K2Li2TiSe4 (C2/m)

K2Li2TiSe4 was modelled from K2Li2HfSe4 (C2/m) by replacing Hf by Ti.

HSE06: hybrid DFT, gave the structure
r2SCAN: meta-GGA DFT, relaxed for itself
PET-OMat-S: machine-learned potential, relaxed for itself
r2SCAN+D3(BJ)-ATM: meta-GGA DFT, relaxed for itself

Computing times, on virtual CPUs of a shared Intel Xeon server
Method | k-points | One run
HSE06 | 4×2×4 | 1.8 min on 1 CPU
r2SCAN | 6×3×6 | 67 s on 1 CPU
r2SCAN+D3(BJ)-ATM | 6×3×6 | 68 s on 1 CPU
HSE12 | 4×2×4 | 2.2 min on 1 CPU
PET-OMat-S | n/a | under 1 s on 1 CPU
One run is the wall time to compute the 9-atom cell from scratch, at fixed geometry with those k-points, plus any analysis of its bands, orbitals and charges, which differs between methods. Semilocal runs correct the energies, forces and stresses of HSE06 and HSE12 for a coarse k-mesh, and a single run's time leaves them out.

A machine-learned potential finds that this structure, once disturbed, distorts and gains at least 61 meV per atom. The HSE06 k-mesh is coarse, which can put its gap about 0.05 eV off.

data_K2Li2TiSe4
_symmetry_space_group_name_H-M 'C2/m'
_symmetry_Int_Tables_number 12
_cell_length_a 14.734
_cell_length_b 3.947
_cell_length_c 7.657
_cell_angle_alpha 90
_cell_angle_beta 110.16
_cell_angle_gamma 90
loop_
_atom_site_label
_atom_site_fract_x
_atom_site_fract_y
_atom_site_fract_z
Li1 0.3199 0 0.0187
K1 0.1381 0 0.5619
Se1 0.1852 0 0.1706
Se2 0.4883 0 0.2211
Ti1 0 0 0

At 0 K, HSE06 finds it unstable, with imaginary vibration at the zone centre (down to 84i cm⁻¹).

Property | HSE06 | r2SCAN | PET-OMat-S | r2SCAN+D3(BJ)-ATM
Band gap (eV) | 1.07 | 0.47 | n/a | 0.44
Formation energy (eV/atom) | −1.321 | −1.385 | −1.190 | −1.405
Volume per atom (Å³) | 23.22 | 23.22 | 23.74 | 22.71
Bulk modulus (GPa) | n/a | n/a | 33 | n/a
Shear modulus (GPa) | n/a | n/a | 21 | n/a
Debye temperature from elasticity (K) | n/a | n/a | 280 | n/a
Highest TO phonon at Γ (cm⁻¹) | 443 | 441 | 423 | n/a

In HSE06 the gap is direct. The hybrid HSE12 in a DFT program disagrees on the band gap, giving 1.37 eV. PBEsol in a DFT program disagrees on the band gap, giving 0.15 eV.